Relaxed structures: Y8Ge5Sn

One point defect at a time was put into Y8Ge5Sn: Ge vacancy (site 1 of 2); Sn-on-Ge antisite (site 1 of 2). The perfect cell has 28 atoms. Its lattice was held, and the atoms relaxed.

Y8Ge5Sn (I-4), relaxed in PBEsol:
{"group": "I-4", "cell": {"a": 8.836, "c": 8.779}, "sites": [["Ge", "2c", 0, 0.5, 0.25], ["Ge", "8g", 0.1271, 0.2505, 0.626], ["Sn", "2a", 0, 0, 0], ["Y", "8g", 0.0653, 0.1862, 0.3119], ["Y", "8g", 0.0692, 0.3252, 0.9397]]}

A neutral Ge vacancy (site 1 of 2) in Y8Ge5Sn (I-4), 28-atom cell, relaxed in r2SCAN:
{"group": "P-4", "cell": {"a": 8.949, "c": 8.887}, "sites": [["Ge", "1b", 0, 0, 0.5], ["Ge", "4h", 0.1336, 0.7491, 0.8768], ["Ge", "4h", 0.2544, 0.3734, 0.6349], ["Sn", "2g", 0, 0.5, 0.255], ["Y", "4h", 0.0571, 0.6871, 0.5658], ["Y", "4h", 0.0713, 0.8227, 0.1881], ["Y", "4h", 0.1902, 0.4395, 0.9461], ["Y", "4h", 0.3222, 0.425, 0.3258]]}

A neutral Ge vacancy (site 1 of 2) in Y8Ge5Sn (I-4), 28-atom cell, relaxed in PBEsol:
{"group": "P-4", "cell": {"a": 8.836, "c": 8.779}, "sites": [["Ge", "1b", 0, 0, 0.5], ["Ge", "4h", 0.1325, 0.7492, 0.877], ["Ge", "4h", 0.2548, 0.3726, 0.6346], ["Sn", "2g", 0, 0.5, 0.2549], ["Y", "4h", 0.0592, 0.6858, 0.5646], ["Y", "4h", 0.0724, 0.825, 0.1897], ["Y", "4h", 0.1891, 0.4382, 0.9472], ["Y", "4h", 0.3236, 0.4231, 0.3235]]}

A neutral Sn-on-Ge antisite (site 1 of 2) in Y8Ge5Sn (I-4), 28-atom cell, relaxed in r2SCAN:
{"group": "P-4", "cell": {"a": 8.949, "c": 8.887}, "sites": [["Ge", "1b", 0, 0, 0.5], ["Ge", "4h", 0.1256, 0.7502, 0.8754], ["Ge", "4h", 0.2507, 0.3719, 0.625], ["Sn", "1c", 0.5, 0.5, 0], ["Sn", "2g", 0, 0.5, 0.2509], ["Y", "4h", 0.0628, 0.6877, 0.5624], ["Y", "4h", 0.0663, 0.8233, 0.1886], ["Y", "4h", 0.1777, 0.4321, 0.9356], ["Y", "4h", 0.3224, 0.4306, 0.3147]]}

A neutral Sn-on-Ge antisite (site 1 of 2) in Y8Ge5Sn (I-4), 28-atom cell, relaxed in PBEsol:
{"group": "P-4", "cell": {"a": 8.836, "c": 8.779}, "sites": [["Ge", "1b", 0, 0, 0.5], ["Ge", "4h", 0.1272, 0.75, 0.8761], ["Ge", "4h", 0.2506, 0.3714, 0.6251], ["Sn", "1c", 0.5, 0.5, 0], ["Sn", "2g", 0, 0.5, 0.2512], ["Y", "4h", 0.0646, 0.6863, 0.5619], ["Y", "4h", 0.0676, 0.8249, 0.1902], ["Y", "4h", 0.1764, 0.4304, 0.9367], ["Y", "4h", 0.3238, 0.4293, 0.3137]]}
